Relaxed structures: Si3N4

Films of Si3N4 with (0001) faces were cut to different thicknesses. Each has the bulk's composition, and bare surfaces. The in-plane lattice was held at the bulk's, and all atoms relaxed.

Si3N4 (P63/m), relaxed in PBE (GPAW):
{"group": "P6_3/m", "cell": {"a": 7.686, "c": 2.934}, "sites": [["N", "2d", "1/3", "2/3", 0.75], ["N", "6h", 0.0306, 0.33, 0.25], ["Si", "6h", 0.1748, 0.4061, 0.75]]}

The (0001) surface of Si3N4 (P63/m), 4.4 Å film, relaxed in PBE (GPAW):
21
Lattice="7.6855 0 0 -3.8428 6.6559 0 0 0 15.9253" pbc="T T F"
N 0 4.437 6.15
N 5.362 0.36 6.46
N 1.474 1.832 6.46
N 4.693 4.464 6.46
Si 0.131 2.725 6.646
Si -1.549 5.18 6.646
Si 1.418 5.407 6.646
Si 5.314 1.252 7.963
Si 2.27 1.428 7.963
N 3.843 2.219 7.963
N -0.994 2.455 7.963
Si 3.945 3.976 7.963
N 2.213 4.568 7.963
N -1.219 6.289 7.963
Si 0.131 2.725 9.279
Si -1.549 5.18 9.279
Si 1.418 5.407 9.279
N 5.362 0.36 9.465
N 1.474 1.832 9.465
N 4.693 4.464 9.465
N 0 4.437 9.775

The (0001) surface of Si3N4 (P63/m), 5.9 Å film, relaxed in PBE (GPAW):
28
Lattice="7.6855 0 0 -3.8428 6.6559 0 0 0 17.388" pbc="T T F"
N 0 4.437 6.256
N 5.262 0.281 6.417
N 1.455 1.959 6.417
N 4.811 4.416 6.417
Si 0.077 2.749 6.746
Si -1.5 5.215 6.746
Si 1.424 5.348 6.746
Si 5.285 1.221 7.825
Si 2.258 1.468 7.825
Si 3.985 3.966 7.825
N 3.843 2.219 7.929
N -0.984 2.268 7.998
N 2.371 4.67 7.998
N -1.387 6.374 7.998
N 5.23 0.281 9.39
N 1.472 1.986 9.39
N 4.827 4.388 9.39
N 0 4.437 9.459
Si -0.143 2.69 9.563
Si 1.585 5.188 9.563
Si -1.442 5.434 9.563
Si 2.419 1.308 10.642
Si 5.343 1.441 10.642
Si 3.766 3.907 10.642
N -0.969 2.239 10.971
N 2.388 4.697 10.971
N -1.419 6.375 10.971
N 3.843 2.219 11.132

The (0001) surface of Si3N4 (P63/m), 7.3 Å film, relaxed in PBE (GPAW):
35
Lattice="7.6855 0 0 -3.8428 6.6559 0 0 0 18.8506" pbc="T T F"
N 0 4.437 6.203
N 5.268 0.274 6.447
N 1.446 1.956 6.447
N 4.814 4.425 6.447
Si 0.054 2.743 6.693
Si -1.494 5.238 6.693
Si 1.44 5.331 6.693
Si 5.26 1.201 7.882
Si 2.253 1.5 7.882
N 3.843 2.219 7.918
Si 4.015 3.955 7.882
N -1.03 2.302 7.952
N 2.364 4.613 7.952
N -1.334 6.397 7.952
N 5.352 0.284 9.425
N 1.412 1.879 9.425
Si -0.143 2.671 9.425
N 0 4.437 9.425
N 4.764 4.493 9.425
Si 1.601 5.196 9.425
Si -1.458 5.445 9.425
N 3.843 2.219 10.933
N -1.03 2.302 10.899
N 2.364 4.613 10.899
N -1.334 6.397 10.899
Si 5.26 1.201 10.969
Si 2.253 1.5 10.969
Si 4.015 3.955 10.969
Si 0.054 2.743 12.158
Si -1.494 5.238 12.158
Si 1.44 5.331 12.158
N 5.268 0.274 12.404
N 1.446 1.956 12.404
N 4.814 4.425 12.404
N 0 4.437 12.648
